Ca2CdTe2S (Immm)

Ca2CdTe2S was built from Ca2MgS3 (Immm) by replacing 66.7% of the S by Te in an ordered pattern, then replacing Mg by Cd.

How was it computed?
We optimised the atoms and lattice with plane-wave r2SCAN, keeping the symmetry. We then ran the hybrid HSE06 on the result. For comparison we relaxed it with PBEsol.

Computing times, on virtual CPUs of a shared AMD EPYC server
Method | k-points | One run
r2SCAN | 7×7×7 | 64 s on 1 CPU
PBEsol | 7×7×7 | 38 s on 1 CPU
r2SCAN+D4 | 7×7×7 | 36 s on 1 CPU
HSE06 | 4×4×4 | 43 s on 2 CPUs
DD-r2SCANH | 4×4×4 | 56 s on 2 CPUs
One run is the wall time to compute the 6-atom cell from scratch, at fixed geometry with those k-points, plus any analysis of its bands, orbitals and charges, which differs between methods. One run of DD-r2SCANH leaves out the run for its permittivity.

A machine-learned potential finds that this structure, once disturbed, distorts and gains at least 17 meV per atom. Spin-orbit coupling is left out of the properties listed below, though the crystal holds Te. The formation energy's elemental references include the S8 molecule.

Where are the atoms?
The crystal is orthorhombic (Immm). Its primitive cell in POSCAR format:
Ca2CdTe2S
1.0
-4.2137 0 0
0 -6.2898 0
-2.1069 -3.1449 6.428
Cd S Te Ca
1 1 2 2
Direct
0 0 0
0 0.5 0
0.3386 0.8386 0.3228
0.6614 0.1614 0.6772
0.6463 0.6463 0.7074
0.3537 0.3537 0.2926

Ca has 2 S at 2.82 and 4 Te at 3.15 to 3.25 Å; Cd has 4 Te at 2.96 Å.

What is known of its stability?
At 0 K, r2SCAN finds it unstable, with imaginary vibration at the zone centre (down to 80i cm⁻¹).

What does the calculation predict?
Property | r2SCAN | HSE06 | PBEsol
Band gap (eV) | 1.20 | 1.51 | 0.78
Formation energy (eV/atom) | −1.526 | n/a | −1.295
Volume per atom (Å³) | 28.39 | n/a | 27.36
Bulk modulus (GPa) | n/a | n/a | 47
Harmonic-mean electron mass (m_e) | 0.687 | n/a | 0.625
Harmonic-mean hole mass (m_e) | 0.48 | n/a | 0.46

In r2SCAN the gap is indirect; the valence edge is mainly Te p; the conduction edge is mainly Cd s and Te p. The hybrid DD-r2SCANH in a DFT program disagrees on the band gap, giving 1.91 eV.